Relaxed structures: Mg2LaTaO6

Biaxial strain was applied to Mg2LaTaO6 in the (0001) plane. Positive strain is tensile. Indices refer to the conventional cell of the ordered crystal (R-3). The atoms and the rest of the lattice relaxed, so that the only stress is the imposed one.

Mg2LaTaO6 (R-3), -2% biaxial strain in the (0001) plane, relaxed in PBEsol (VASP):
{"group": "R-3", "cell": {"a": 5.455, "c": 14.487}, "sites": [["La", "3a", 0, 0, 0], ["Mg", "6c", 0, 0, 0.2993], ["O", "18f", 0.026, 0.298, 0.4145], ["Ta", "3b", 0, 0, 0.5]]}

Mg2LaTaO6 (R-3), -1% biaxial strain in the (0001) plane, relaxed in PBEsol (VASP):
{"group": "R-3", "cell": {"a": 5.511, "c": 14.379}, "sites": [["La", "3a", 0, 0, 0], ["Mg", "6c", 0, 0, 0.2979], ["O", "18f", 0.0248, 0.7284, 0.4143], ["Ta", "3b", 0, 0, 0.5]]}

Mg2LaTaO6 (R-3), +1% biaxial strain in the (0001) plane, relaxed in PBEsol (VASP):
{"group": "R-3", "cell": {"a": 5.622, "c": 14.179}, "sites": [["La", "3a", 0, 0, 0], ["Mg", "6c", 0, 0, 0.2957], ["O", "18f", 0.0223, 0.2932, 0.4139], ["Ta", "3b", 0, 0, 0.5]]}

Mg2LaTaO6 (R-3), +2% biaxial strain in the (0001) plane, relaxed in PBEsol (VASP):
{"group": "R-3", "cell": {"a": 5.678, "c": 14.089}, "sites": [["La", "3a", 0, 0, 0], ["Mg", "6c", 0, 0, 0.2949], ["O", "18f", 0.021, 0.2914, 0.4137], ["Ta", "3b", 0, 0, 0.5]]}

Mg2LaTaO6 (R-3), +2% biaxial strain in the (0001) plane, other dimensions held, relaxed in PBEsol (VASP):
{"group": "R-3", "cell": {"a": 5.678, "c": 14.276}, "sites": [["La", "3a", 0, 0, 0], ["Mg", "6c", 0, 0, 0.2959], ["O", "18f", 0.0209, 0.2908, 0.4138], ["Ta", "3b", 0, 0, 0.5]]}
